Orthorhombic U2CoPtPb from first principles

This crystal was modelled from U2Co2Sn (P4/mbm) by replacing 50% of the Co by Pt in an ordered pattern, then replacing Sn by Pb.

Our DFT code relaxed the cell in PBEsol, with our DFT code's soft PAW datasets, plane waves to 420 eV, Gaussian smearing of 0.1 eV. A copy was also relaxed with the machine-learned potential PET-OMat-S.

Computing times, on virtual CPUs of a shared AMD EPYC server
Method | k-points | One run
PBEsol (our DFT code) | 4×4×9 | 96 s on 8 CPUs
r2SCAN (VASP) | 4×4×9 | not given
OFR2 (VASP) | 4×4×9 | not given
PET-OMat-S | n/a | under 1 s on 1 CPU
One run is the wall time to compute the 10-atom cell from scratch, at fixed geometry with those k-points, plus any analysis of its bands, orbitals and charges, which differs between methods.

A machine-learned potential finds that this structure, once disturbed, distorts and gains at least 5 meV per atom. In compounds of U, Np and Pu the orbital moment opposes the spin and is usually the larger, so a spin moment doesn't compare with a measured moment. Several 5f metals to which DFT gives moments, such as δ-Pu and UAl2, really have no magnetic order. Spin-orbit coupling is left out of the properties listed below, though it is strong in a 5f shell. PBEsol: Without a Hubbard U, the 5f levels lie too near the Fermi level, and PBEsol's volumes for magnetic 5f compounds are typically 4 to 5% below the measured ones. Bulk U2CoPtPb was computed with parallel spins. At its relaxed geometry under PBEsol, the lower of two antiparallel starts ends within 15 meV per magnetic atom, so the true order is left open.

The crystal is orthorhombic (Pmc21). Its primitive cell in POSCAR format:
U2CoPtPb
1.0
7.5858 0 0
0 7.7393 0
0 0 3.3623
Pt Co Pb U
2 2 2 4
Direct
0.3829 0.1273 0
0.1171 0.6273 0
0.8526 0.3787 0
0.6474 0.8787 0
0.0051 0.9905 0
0.4949 0.4905 0
0.357 0.8265 0.5
0.807 0.677 0.5
0.143 0.3265 0.5
0.693 0.177 0.5

At 0 K, PET-OMat-S finds it unstable, with imaginary vibration in a supercell of 40 atoms (down to 32i cm⁻¹).

Property | Method and value
Formation energy (eV/atom) | PBEsol gives −0.135, PET-OMat-S gives −0.253
Spin moment per atom (μB) | PBEsol gives 0.51
Volume per atom (Å³) | PBEsol gives 19.74, PET-OMat-S gives 20.81
Bulk modulus (GPa) | PET-OMat-S gives 105

It has no band gap in PBEsol, and the states at the Fermi level are mainly U f.